Relaxed structures from a DFT study of InGaZnO4 (R3m) with Sn on 11.1% of the Ga sites (1.4×10²¹ cm⁻³); crystal with Ga and Zn in separate layers, periodic array of neutral dopants, at the undoped r2SCAN lattice

They can include metastable forms, forms that only their symmetry keeps from distorting, and reference structures, such as a clean host or a free molecule. Many lattices were held, and may come from another functional.

A doped cell (8 Ga, 9 In, 36 O, 1 Sn and 9 Zn atoms), relaxed in r2SCAN on the undoped crystal's lattice:
63
Lattice="-4.966 8.6013 0 9.932 0 0 4.966 -0.9557 -8.5883" pbc="T T T"
O 8.276 6.688 -8.123
O 4.967 0.964 -8.032
O 8.277 0.961 -8.031
O 11.586 0.964 -8.032
O 3.311 3.821 -8.039
O 6.618 3.819 -8.035
O 9.935 3.82 -8.035
O 1.657 6.685 -8.037
O 4.965 6.685 -8.037
Ga 4.975 0.998 -6.058
Ga 8.277 0.958 -6.064
Ga 11.578 0.999 -6.059
O 3.311 1.917 -6.086
O 6.625 1.909 -6.072
O 9.928 1.909 -6.071
Ga 3.311 3.821 -6.064
Ga 6.591 3.794 -6.061
Ga 9.962 3.793 -6.062
O 8.277 4.69 -6.094
O 1.66 4.774 -6.082
O 4.961 4.774 -6.083
Ga 1.695 6.676 -6.061
Ga 4.926 6.676 -6.061
Sn 8.277 6.688 -6.081
O 0.075 7.689 -6.093
O 3.311 7.65 -6.083
O 6.547 7.689 -6.093
O 1.664 0.947 -4.109
O 4.957 0.947 -4.109
O 8.276 0.954 -4.117
O -0.008 3.834 -4.11
O 3.311 3.819 -4.115
O 6.629 3.835 -4.109
O -1.655 6.687 -4.058
O 1.645 6.69 -4.112
O 4.977 6.69 -4.112
In 6.62 1.915 -3.053
In 9.933 1.915 -3.054
In 3.311 7.644 -3.052
In 3.311 1.913 -3.034
In 1.654 4.775 -3.047
In 4.967 4.775 -3.046
In 8.277 4.754 -2.974
In 0.017 7.656 -2.988
In 6.605 7.656 -2.988
O 3.312 0.002 -1.969
O 6.634 0.011 -1.988
O 9.919 0.011 -1.989
O 8.276 2.845 -1.974
O 1.652 2.866 -1.985
O 4.969 2.866 -1.985
O 0.005 5.734 -1.973
O 3.31 5.733 -2.002
O 6.616 5.734 -1.973
Zn 3.31 5.672 -0.062
Zn 0.049 0.036 -0.049
Zn 3.311 0.006 -0.006
Zn 6.572 0.036 -0.048
Zn 1.657 2.867 -0.025
Zn 4.964 2.867 -0.025
Zn 8.277 2.867 -0.011
Zn -0.002 5.728 -0.009
Zn 6.623 5.729 -0.009
